Relaxed structures: Sn3Ge3Si

One point defect at a time was put into Sn3Ge3Si: Si vacancy (site 1 of 2); Ge vacancy (site 1 of 6); Ge-on-Sn antisite (site 1 of 6). The perfect cell has 42 atoms. Its lattice was held, and the atoms relaxed.

Sn3Ge3Si (P1), relaxed in PBEsol:
42
Lattice="6.363 3.6752 0.0009 6.363 -3.6752 -0.0009 -2.121 -1.2312 -24.4709" pbc="T T T"
Si 2.12 -1.231 -24.379
Si 6.362 -1.231 -24.379
Si 4.241 2.444 -24.378
Ge 2.122 -1.23 -21.983
Ge 6.364 -1.23 -21.983
Ge 4.243 2.445 -21.982
Sn 0.001 -0.005 -21.061
Sn 4.243 -0.005 -21.061
Sn 8.485 -0.005 -21.061
Ge 0 -0.005 -18.404
Ge 4.242 -0.005 -18.404
Ge 8.484 -0.005 -18.404
Si 4.242 -2.455 -17.723
Si 2.121 1.22 -17.722
Si 6.363 1.22 -17.722
Ge 4.243 -2.454 -15.324
Ge 2.122 1.222 -15.323
Ge 6.364 1.222 -15.323
Sn 2.122 -1.229 -14.398
Sn 6.364 -1.229 -14.398
Sn 4.243 2.447 -14.398
Sn 2.119 -1.229 -11.586
Sn 6.361 -1.229 -11.586
Sn 4.24 2.446 -11.585
Sn -0.002 -0.003 -10.364
Sn 4.24 -0.003 -10.364
Sn 8.482 -0.003 -10.364
Sn 0.001 -0.001 -7.554
Sn 4.243 -0.001 -7.554
Sn 8.485 -0.001 -7.554
Ge 4.242 -2.451 -6.628
Ge 2.121 1.224 -6.627
Ge 6.363 1.224 -6.627
Ge 4.242 -2.451 -4.175
Ge 2.121 1.224 -4.174
Ge 6.363 1.224 -4.174
Sn 2.121 -1.226 -3.247
Sn 6.363 -1.226 -3.247
Sn 4.242 2.45 -3.246
Ge 2.121 -1.225 -0.589
Ge 6.363 -1.225 -0.589
Ge 4.242 2.45 -0.588

Sn3Ge3Si (P1), relaxed in r2SCAN:
42
Lattice="6.3875 3.6888 0.0011 6.3875 -3.6888 -0.0011 -2.1292 -1.2371 -24.4683" pbc="T T T"
Si 2.129 -1.237 -24.376
Si 6.387 -1.237 -24.376
Si 4.258 2.452 -24.375
Ge 2.129 -1.236 -21.979
Ge 6.387 -1.236 -21.979
Ge 4.258 2.452 -21.978
Sn 0 -0.007 -21.06
Sn 4.258 -0.007 -21.06
Sn 8.517 -0.007 -21.06
Ge 0 -0.006 -18.4
Ge 4.259 -0.006 -18.4
Ge 8.517 -0.006 -18.4
Si 4.259 -2.465 -17.704
Si 2.129 1.224 -17.703
Si 6.388 1.224 -17.703
Ge 4.259 -2.464 -15.306
Ge 2.13 1.225 -15.304
Ge 6.388 1.225 -15.304
Sn 2.13 -1.234 -14.383
Sn 6.388 -1.234 -14.383
Sn 4.259 2.455 -14.382
Sn 2.129 -1.233 -11.565
Sn 6.388 -1.233 -11.565
Sn 4.259 2.456 -11.564
Sn 0 -0.003 -10.376
Sn 4.259 -0.003 -10.376
Sn 8.517 -0.003 -10.376
Sn 6.387 -3.69 -7.558
Sn 4.258 -0.001 -7.557
Sn 8.516 -0.001 -7.557
Ge 4.258 -2.461 -6.638
Ge 8.516 -2.461 -6.638
Ge 6.387 1.228 -6.637
Ge 4.257 -2.461 -4.185
Ge 2.128 1.228 -4.184
Ge 6.387 1.228 -4.184
Sn 2.128 -1.231 -3.265
Sn 6.387 -1.231 -3.265
Sn 4.258 2.458 -3.264
Ge 2.129 -1.229 -0.604
Ge 6.387 -1.229 -0.604
Ge 4.258 2.459 -0.603

A neutral Si vacancy (site 1 of 2) in Sn3Ge3Si (P1), 42-atom cell, relaxed in PBEsol:
41
Lattice="6.363 3.6752 0.0009 6.363 -3.6752 -0.0009 -2.121 -1.2312 -24.4709" pbc="T T T"
Si 2.146 -1.359 -24.218
Si 4.218 2.317 -24.218
Ge 6.366 -1.476 -23.904
Ge 2.179 -1.173 -21.816
Ge 10.545 -1.175 -21.818
Sn 6.362 -3.188 -21.339
Sn 4.636 -0.1 -21.134
Sn 8.089 -0.1 -21.137
Ge 6.363 -3.5 -18.561
Ge 4.259 0.105 -18.464
Ge 8.465 0.104 -18.464
Si 4.241 -2.332 -17.783
Si 8.484 -2.332 -17.782
Si 6.363 1.354 -17.794
Ge 4.234 -2.385 -15.363
Ge 8.489 -2.386 -15.362
Ge 6.362 1.339 -15.371
Sn 6.362 -1.137 -14.456
Sn 2.125 -1.153 -14.396
Sn 10.598 -1.153 -14.399
Sn 2.126 -1.217 -11.557
Sn 6.365 -1.204 -11.606
Sn 10.599 -1.212 -11.562
Sn 6.362 -3.649 -10.319
Sn 4.256 0.007 -10.305
Sn 8.472 0.001 -10.297
Sn 8.483 -0.06 -7.454
Sn 0 -0.045 -7.473
Sn 4.246 -0.049 -7.464
Ge 4.24 -2.502 -6.514
Ge 2.121 1.158 -6.501
Ge 6.366 1.178 -6.513
Ge 4.238 -2.526 -4.044
Ge 2.121 1.115 -4.029
Ge 6.367 1.151 -4.043
Sn 6.374 -1.303 -3.099
Sn 4.231 2.371 -3.096
Sn 2.121 -1.34 -3.025
Ge 6.336 -1.386 -0.431
Ge 4.271 2.287 -0.43
Ge 8.484 2.322 -0.319

A neutral Si vacancy (site 1 of 2) in Sn3Ge3Si (P1), 42-atom cell, relaxed in r2SCAN:
41
Lattice="6.3875 3.6888 0.0011 6.3875 -3.6888 -0.0011 -2.1292 -1.2371 -24.4683" pbc="T T T"
Si 2.163 -1.401 -24.24
Si 4.227 2.287 -24.24
Ge 6.39 -1.573 -23.98
Ge 2.199 -1.156 -21.85
Ge 10.576 -1.158 -21.849
Sn 6.387 -3.211 -21.372
Sn 4.605 -0.027 -21.073
Sn 8.176 -0.026 -21.072
Ge 6.387 -3.465 -18.555
Ge 4.27 0.143 -18.416
Ge 8.503 0.141 -18.412
Si 6.387 1.395 -17.753
Si 4.261 -2.303 -17.74
Si 8.514 -2.305 -17.738
Ge 4.258 -2.368 -15.324
Ge 8.515 -2.369 -15.322
Ge 6.387 1.369 -15.332
Sn 2.135 -1.135 -14.371
Sn 6.386 -1.116 -14.417
Sn 10.638 -1.134 -14.375
Sn 6.387 -1.202 -11.568
Sn 2.133 -1.216 -11.53
Sn 10.64 -1.212 -11.537
Sn 6.385 -3.664 -10.322
Sn 4.266 0.012 -10.306
Sn 8.508 0.005 -10.301
Sn -0.002 -0.063 -7.476
Sn 4.262 -0.066 -7.466
Sn 8.516 -0.078 -7.459
Ge 4.255 -2.53 -6.533
Ge 2.128 1.142 -6.517
Ge 6.392 1.163 -6.532
Ge 4.251 -2.565 -4.066
Ge 6.394 1.126 -4.065
Ge 2.129 1.089 -4.046
Sn 2.129 -1.378 -3.055
Sn 6.394 -1.341 -3.148
Sn 4.25 2.347 -3.144
Ge 6.354 -1.44 -0.484
Ge 4.295 2.247 -0.482
Ge 8.517 2.287 -0.339

A neutral Ge vacancy (site 1 of 6) in Sn3Ge3Si (P1), 42-atom cell, relaxed in PBEsol:
41
Lattice="6.363 3.6752 0.0009 6.363 -3.6752 -0.0009 -2.121 -1.2312 -24.4709" pbc="T T T"
Ge 2.149 -1.24 -22.208
Ge 6.344 -1.24 -22.204
Ge 10.609 -1.198 -22.21
Sn 0.017 -0.011 -21.237
Sn 4.245 0.016 -21.238
Sn 8.475 -0.009 -21.237
Ge 0.006 -0.006 -18.546
Ge 4.243 0.003 -18.546
Ge 8.482 -0.005 -18.546
Si 4.245 -2.452 -17.84
Si 8.484 -2.451 -17.827
Si 6.365 1.22 -17.826
Ge 4.247 -2.451 -15.413
Ge 8.477 -2.45 -15.402
Ge 6.363 1.213 -15.4
Sn 2.122 -1.231 -14.458
Sn 10.604 -1.227 -14.458
Sn 6.359 -1.231 -14.421
Sn 2.123 -1.229 -11.607
Sn 6.358 -1.232 -11.555
Sn 10.603 -1.225 -11.607
Sn 0.002 -0.029 -10.288
Sn 4.222 0.012 -10.288
Sn 8.498 0.007 -10.291
Sn -0.006 -0.014 -7.424
Sn 4.235 -0.009 -7.425
Sn 8.472 -0.013 -7.43
Ge 4.256 -2.448 -6.429
Ge 8.45 -2.446 -6.415
Ge 6.356 1.181 -6.408
Ge 4.639 -2.228 -3.959
Ge 8.066 -2.221 -3.939
Ge 6.359 0.747 -3.929
Sn 2.12 -1.23 -3.469
Sn 4.235 2.444 -3.468
Sn 6.379 -1.208 -1.232
Ge 2.132 -1.216 -0.8
Ge 10.614 -1.214 -0.8
Si 4.164 0.062 -0.154
Si 6.373 3.585 -0.157
Si 8.584 0.062 -0.15

A neutral Ge-on-Sn antisite (site 1 of 6) in Sn3Ge3Si (P1), 42-atom cell, relaxed in PBEsol:
42
Lattice="6.363 3.6752 0.0009 6.363 -3.6752 -0.0009 -2.121 -1.2312 -24.4709" pbc="T T T"
Si 4.241 -4.9 -24.427
Si 2.126 -1.234 -24.426
Si 6.356 -1.234 -24.425
Ge 2.133 -1.237 -22.023
Ge 6.351 -1.237 -22.022
Ge 10.605 -1.216 -22.023
Sn 0.008 -0.01 -21.091
Sn 4.241 0.005 -21.091
Sn 8.476 -0.009 -21.091
Ge 0.003 -0.008 -18.425
Ge 4.241 -0.001 -18.425
Ge 8.481 -0.006 -18.425
Si 4.243 -2.454 -17.74
Si 8.482 -2.454 -17.731
Si 6.362 1.218 -17.73
Ge 4.247 -2.452 -15.334
Ge 8.481 -2.452 -15.326
Ge 6.364 1.216 -15.325
Sn 2.123 -1.23 -14.401
Sn 6.363 -1.23 -14.377
Sn 4.243 2.447 -14.4
Sn 2.122 -1.23 -11.581
Sn 4.242 2.448 -11.58
Sn 6.362 -1.23 -11.547
Sn 0.001 -0.018 -10.333
Sn 4.23 0.004 -10.333
Sn 8.495 0.003 -10.332
Sn 0.001 -0.016 -7.511
Sn 4.23 0.007 -7.511
Sn 8.497 0.006 -7.511
Ge 4.262 -2.44 -6.575
Ge 8.464 -2.44 -6.574
Ge 6.363 1.201 -6.574
Ge 4.344 -2.391 -4.11
Ge 8.382 -2.392 -4.109
Ge 6.363 1.107 -4.109
Sn 2.121 -1.225 -3.254
Sn 10.605 -1.225 -3.254
Ge 6.363 -1.225 -3.249
Ge 6.363 -1.225 -0.726
Ge 2.121 -1.225 -0.606
Ge 10.604 -1.225 -0.606

A neutral Ge-on-Sn antisite (site 1 of 6) in Sn3Ge3Si (P1), 42-atom cell, relaxed in r2SCAN:
42
Lattice="6.3875 3.6888 0.0011 6.3875 -3.6888 -0.0011 -2.1292 -1.2371 -24.4683" pbc="T T T"
Si 4.258 -4.92 -24.423
Si 2.134 -1.24 -24.422
Si 6.383 -1.24 -24.421
Ge 2.141 -1.243 -22.018
Ge 6.376 -1.243 -22.017
Ge 10.646 -1.223 -22.018
Sn 0.007 -0.012 -21.09
Sn 4.258 0.002 -21.09
Sn 8.51 -0.011 -21.09
Ge 0.004 -0.009 -18.421
Ge 4.258 -0.002 -18.421
Ge 8.515 -0.007 -18.421
Si 4.261 -2.464 -17.721
Si 8.515 -2.464 -17.713
Si 6.388 1.222 -17.712
Ge 4.262 -2.461 -15.314
Ge 8.512 -2.461 -15.308
Ge 6.387 1.221 -15.307
Sn 2.129 -1.235 -14.387
Sn 6.386 -1.234 -14.362
Sn 10.645 -1.233 -14.386
Sn 2.13 -1.233 -11.561
Sn 4.258 2.456 -11.559
Sn 6.39 -1.235 -11.527
Sn 0.001 -0.017 -10.346
Sn 4.25 0.002 -10.349
Sn 8.529 0.004 -10.346
Sn -0.001 -0.016 -7.515
Sn 4.246 0.005 -7.517
Sn 8.528 0.005 -7.514
Ge 4.278 -2.448 -6.586
Ge 8.496 -2.45 -6.586
Ge 6.386 1.204 -6.585
Ge 4.36 -2.401 -4.121
Ge 8.413 -2.402 -4.121
Ge 6.386 1.11 -4.12
Sn 2.128 -1.231 -3.267
Ge 6.387 -1.231 -3.264
Sn 4.257 2.458 -3.266
Ge 6.388 -1.23 -0.737
Ge 2.129 -1.23 -0.619
Ge 4.258 2.459 -0.618
